Crystal record: TiVWSi6 (Fmm2)

TiVWSi6 was derived from NbVWSi6 (Fmm2; itself made from WSi2 by substitution) by replacing Nb by Ti.

How was it computed?
The geometry is from r2SCAN (our DFT code, 500 eV cutoff) under symmetry constraints. Values from PBEsol (our DFT code) follow a separate relaxation.

Computing times, on virtual CPUs of a shared AMD EPYC server
Method | k-points | One run
r2SCAN (our DFT code) | 8×8×8 | 95 s on 1 CPU
PBEsol (our DFT code) | 8×8×8 | 61 s on 1 CPU
r2SCAN-L (VASP) | 8×8×8 | not given
HSE06 (our DFT code) | 8×8×8 | 73 s on 8 CPUs
HSE12s (our DFT code) | 8×8×8 | 79 s on 8 CPUs
One run is the wall time to compute the 9-atom cell from scratch, at fixed geometry with those k-points, plus any analysis of its bands, orbitals and charges, which differs between methods.

The resistivity is only the part that phonons cause in a perfect, ordered crystal, by the Boltzmann equation with harmonic phonons and no thermal expansion. In tests, half of 74 compounds measured 1.1 to 2 times r2SCAN's value, or 1.2 to 2.1 times PBEsol's, in part from their defects. A quarter measured more, carbides often several times as much, and a few about a third less than was computed. Spin-orbit coupling is left out, and can matter with W: in tests with Ta, W, Re, Ir and Pt, leaving it out put the resistivity 4 to 36% low. The mean over directions is the inverse of the mean conductivity, and is near a polycrystal's value.

Where are the atoms?
The crystal is orthorhombic (Fmm2). Its primitive cell in POSCAR format:
TiVWSi6
1.0
2.2535 3.9466 0
-2.2535 3.9466 0
2.2535 0 6.7466
Si V Ti W
6 1 1 1
Direct
0.6687 0.6651 0.9964
0.3349 0.3313 0.9964
0.3344 0.999 0.6646
0.001 0.6656 0.6646
0.9957 0.335 0.3393
0.665 0.0043 0.3393
0.665 0.335 0.6701
0.001 0.999 0.998
0.3343 0.6657 0.3313

What does the calculation predict?
Method | Formation energy (eV/atom) | Volume per atom (Å³) | Resistivity from phonons at 300 K (mean over directions), in μΩ cm | Bulk modulus (GPa)
r2SCAN | −0.358 | 13.33 | 23.3 | n/a
PBEsol | −0.504 | 13.25 | 21.5 | 187

It has no band gap in r2SCAN. It has none in HSE06 or HSE12s either.

What is known of its stability?
At 0 K, r2SCAN finds no imaginary vibration in a supercell of 576 atoms.